Relaxed structures: WSTe

The amount of Cl in WSTe was varied, by putting it in place of one Te atom (site 2 of 4) in cells of 24 and 12 atoms. In each cell the atoms and the lattice relaxed.

Cl substituting for Te (site 2 of 4) in WSTe (Cm), 12.5% Cl, relaxed in r2SCAN+rVV10:
24
Lattice="-1.1443 3.3122 5.6302 1.1378 3.3171 -5.6345 -13.8217 -1.6434 -0.1344" pbc="T T T"
W -2.305 3.18 -4.591
S -11.377 1.668 -3.506
Te -4.492 3.352 -2.937
Te -8.067 1.67 -2.84
Cl -1.258 3.341 -2.261
W -2.921 1.668 -1.537
W -10.319 1.667 -1.305
W -2.973 4.977 -1.333
S -12.012 0.013 -0.72
S -12.012 3.317 -0.722
S -9.02 0.01 -0.104
Te -5.203 1.661 -0.11
S -9.023 3.327 -0.106
Te -5.375 4.991 -0.13
S -1.868 1.662 0.592
S -1.622 4.966 0.645
W -3.449 3.446 1.065
W -10.877 0.005 1.427
W -10.882 3.327 1.425
S -12.508 1.663 2.12
Te -5.618 3.294 2.714
Te -9.216 1.668 2.784
Te -2.079 3.293 3.437
W -11.464 1.665 4.327

Cl substituting for Te (site 2 of 4) in WSTe (Cm), 12.5% Cl, relaxed in rVV10:
24
Lattice="-1.1527 3.3629 5.7156 1.15 3.3697 -5.7202 -13.8466 -1.6768 -0.116" pbc="T T T"
W -2.288 3.219 -4.665
S -11.415 1.689 -3.548
Te -4.503 3.404 -2.968
Te -8.053 1.69 -2.876
Cl -1.22 3.386 -2.284
W -2.915 1.687 -1.536
W -10.343 1.687 -1.316
W -2.969 5.058 -1.327
S -12.059 0.009 -0.721
S -12.056 3.364 -0.724
S -9.025 0.004 -0.099
Te -5.243 1.687 -0.099
S -9.026 3.373 -0.102
Te -5.424 5.068 -0.123
S -1.848 1.684 0.619
S -1.58 5.041 0.667
W -3.445 3.506 1.084
W -10.908 -0.001 1.455
W -10.911 3.373 1.453
S -12.555 1.684 2.162
Te -9.213 1.687 2.831
Te -5.648 3.346 2.765
Te -2.05 3.338 3.5
W -11.497 1.685 4.402

Cl substituting for Te (site 2 of 4) in WSTe (Cm), 25% Cl, relaxed in r2SCAN+rVV10:
12
Lattice="0 3.267 0 -1.132 0 5.6309 13.6821 -1.6335 0.1308" pbc="T T T"
S 12.118 0 0.837
W 10.372 1.633 1.151
W 2.874 1.633 1.516
S 1.237 0 2.22
Te 4.558 0 2.879
Te 8.176 1.633 2.874
Cl 11.371 1.633 3.55
W 2.302 0 4.414
W 9.665 0 4.483
S 0.6 1.633 5
S 3.607 1.633 5.621
Te 7.289 0 5.654

Cl substituting for Te (site 2 of 4) in WSTe (Cm), 25% Cl, relaxed in rVV10:
12
Lattice="0 3.3167 0 -1.1396 0 5.7209 13.7152 -1.6583 0.121" pbc="T T T"
S 12.184 0 0.854
W 10.413 1.658 1.153
W 2.869 1.658 1.529
S 1.213 0 2.251
Te 4.586 0 2.912
Te 8.188 1.658 2.918
Cl 11.428 1.658 3.604
W 2.293 0 4.476
W 9.691 0 4.569
S 0.57 1.658 5.073
Te 7.261 0 5.736
S 3.618 1.658 5.698
